Relaxed structures: Y3Cu2Al

Films of Y3Cu2Al with (110) faces were cut to different thicknesses. Each has the bulk's composition, and bare surfaces. The in-plane lattice was held at the bulk's, and all atoms relaxed.

Y3Cu2Al (P4/mmm), relaxed in r2SCAN+D3(BJ)-ATM:
{"group": "P4/mmm", "cell": {"a": 3.469, "c": 10.673}, "sites": [["Al", "1d", 0.5, 0.5, 0.5], ["Cu", "2h", 0.5, 0.5, 0.1653], ["Y", "1a", 0, 0, 0], ["Y", "2g", 0, 0, 0.3216]]}

The (110) surface of Y3Cu2Al (P4/mmm), 4.9 Å film, relaxed in r2SCAN:
12
Lattice="10.724 0 0 0 4.9303 0 0 0 15.435" pbc="T T F"
Y 3.482 2.465 6.316
Y 7.242 2.465 6.316
Y 0 2.465 6.503
Al 5.362 0 6.738
Cu 1.86 0 6.92
Cu 8.864 0 6.92
Cu 1.86 2.465 8.515
Cu 8.864 2.465 8.515
Al 5.362 2.465 8.697
Y 0 0 8.932
Y 3.482 0 9.119
Y 7.242 0 9.119

The (110) surface of Y3Cu2Al (P4/mmm), 4.9 Å film, relaxed in PBEsol:
12
Lattice="10.6142 0 0 0 4.8703 0 0 0 15.435" pbc="T T F"
Y 3.444 2.435 6.318
Y 7.17 2.435 6.318
Y 0 2.435 6.505
Al 5.307 0 6.755
Cu 1.844 0 6.932
Cu 8.771 0 6.932
Cu 1.844 2.435 8.503
Cu 8.771 2.435 8.503
Al 5.307 2.435 8.68
Y 0 0 8.929
Y 3.444 0 9.117
Y 7.17 0 9.117

The (110) surface of Y3Cu2Al (P4/mmm), 4.9 Å film, relaxed in r2SCAN+D3(BJ)-ATM:
12
Lattice="10.6727 0 0 0 4.9065 0 0 0 15.435" pbc="T T F"
Y 3.473 2.453 6.282
Y 7.2 2.453 6.282
Y 0 2.453 6.501
Al 5.336 0 6.747
Cu 1.876 0 6.929
Cu 8.797 0 6.929
Cu 1.876 2.453 8.506
Cu 8.797 2.453 8.506
Al 5.336 2.453 8.688
Y 0 0 8.934
Y 3.473 0 9.153
Y 7.2 0 9.153

The (110) surface of Y3Cu2Al (P4/mmm), 7.3 Å film, relaxed in r2SCAN:
18
Lattice="10.724 0 0 0 4.9303 0 0 0 17.8699" pbc="T T F"
Y 3.48 2.465 6.415
Y 7.244 2.465 6.415
Al 5.362 0 6.508
Y 0 2.465 6.497
Cu 1.779 0 6.708
Cu 8.945 0 6.708
Y 0 0 8.935
Y 3.42 0 8.935
Y 7.304 0 8.935
Cu 1.747 2.465 8.935
Al 5.362 2.465 8.935
Cu 8.977 2.465 8.935
Cu 1.779 0 11.162
Cu 8.945 0 11.162
Al 5.362 0 11.362
Y 0 2.465 11.373
Y 3.48 2.465 11.454
Y 7.244 2.465 11.454

The (110) surface of Y3Cu2Al (P4/mmm), 7.3 Å film, relaxed in PBEsol:
18
Lattice="10.6142 0 0 0 4.8703 0 0 0 17.8699" pbc="T T F"
Al 5.307 0 6.54
Y 0 2.435 6.522
Y 3.441 2.435 6.455
Y 7.174 2.435 6.455
Cu 1.754 0 6.731
Cu 8.86 0 6.731
Y 0 0 8.935
Y 3.385 0 8.935
Y 7.23 0 8.935
Cu 1.708 2.435 8.935
Al 5.307 2.435 8.935
Cu 8.906 2.435 8.935
Cu 1.754 0 11.139
Cu 8.86 0 11.139
Al 5.307 0 11.33
Y 0 2.435 11.348
Y 3.441 2.435 11.414
Y 7.174 2.435 11.414

The (110) surface of Y3Cu2Al (P4/mmm), 7.3 Å film, relaxed in r2SCAN+D3(BJ)-ATM:
18
Lattice="10.6727 0 0 0 4.9065 0 0 0 17.8699" pbc="T T F"
Y 3.462 2.453 6.413
Y 7.211 2.453 6.413
Al 5.336 0 6.511
Y 0 2.453 6.495
Cu 1.769 0 6.711
Cu 8.904 0 6.711
Y 0 0 8.935
Y 3.405 0 8.935
Y 7.268 0 8.935
Cu 1.738 2.453 8.935
Al 5.336 2.453 8.935
Cu 8.935 2.453 8.935
Cu 1.769 0 11.159
Cu 8.904 0 11.159
Al 5.336 0 11.359
Y 0 2.453 11.375
Y 3.462 2.453 11.457
Y 7.211 2.453 11.457

The (110) surface of Y3Cu2Al (P4/mmm), 9.7 Å film, relaxed in r2SCAN:
24
Lattice="10.724 0 0 0 4.9303 0 0 0 20.3049" pbc="T T F"
Y 0 2.465 6.441
Y 3.471 2.465 6.364
Y 7.253 2.465 6.364
Al 5.362 0 6.526
Cu 1.779 0 6.768
Cu 8.944 0 6.768
Cu 1.805 2.465 8.653
Cu 8.919 2.465 8.653
Al 5.362 2.465 8.817
Y 0 0 8.947
Y 3.447 0 9.001
Y 7.277 0 9.001
Y 3.447 2.465 11.303
Y 7.277 2.465 11.303
Y 0 2.465 11.357
Al 5.362 0 11.488
Cu 1.805 0 11.652
Cu 8.919 0 11.652
Cu 1.779 2.465 13.537
Cu 8.944 2.465 13.537
Al 5.362 2.465 13.779
Y 0 0 13.864
Y 3.471 0 13.94
Y 7.253 0 13.94

The (110) surface of Y3Cu2Al (P4/mmm), 9.7 Å film, relaxed in PBEsol:
24
Lattice="10.6142 0 0 0 4.8703 0 0 0 20.3049" pbc="T T F"
Y 3.429 2.435 6.402
Y 7.185 2.435 6.402
Y 0 2.435 6.478
Al 5.307 0 6.59
Cu 1.757 0 6.812
Cu 8.857 0 6.812
Cu 1.782 2.435 8.67
Cu 8.832 2.435 8.67
Al 5.307 2.435 8.816
Y 0 0 8.97
Y 3.41 0 9.023
Y 7.204 0 9.023
Y 0 2.435 11.335
Y 3.41 2.435 11.282
Y 7.204 2.435 11.282
Al 5.307 0 11.489
Cu 1.782 0 11.635
Cu 8.832 0 11.635
Cu 1.757 2.435 13.493
Cu 8.857 2.435 13.493
Al 5.307 2.435 13.715
Y 0 0 13.827
Y 3.429 0 13.903
Y 7.185 0 13.903

The (110) surface of Y3Cu2Al (P4/mmm), 9.7 Å film, relaxed in r2SCAN+D3(BJ)-ATM:
24
Lattice="10.6727 0 0 0 4.9065 0 0 0 20.3049" pbc="T T F"
Y 0 2.453 6.443
Y 3.451 2.453 6.36
Y 7.222 2.453 6.36
Al 5.336 0 6.546
Cu 1.773 0 6.779
Cu 8.899 0 6.779
Cu 1.798 2.453 8.659
Cu 8.875 2.453 8.659
Al 5.336 2.453 8.806
Y 0 0 8.959
Y 3.43 0 9.012
Y 7.242 0 9.012
Y 0 2.453 11.346
Y 3.43 2.453 11.293
Y 7.242 2.453 11.293
Al 5.336 0 11.498
Cu 1.798 0 11.646
Cu 8.875 0 11.646
Cu 1.773 2.453 13.525
Cu 8.899 2.453 13.525
Al 5.336 2.453 13.759
Y 0 0 13.862
Y 3.451 0 13.944
Y 7.222 0 13.944
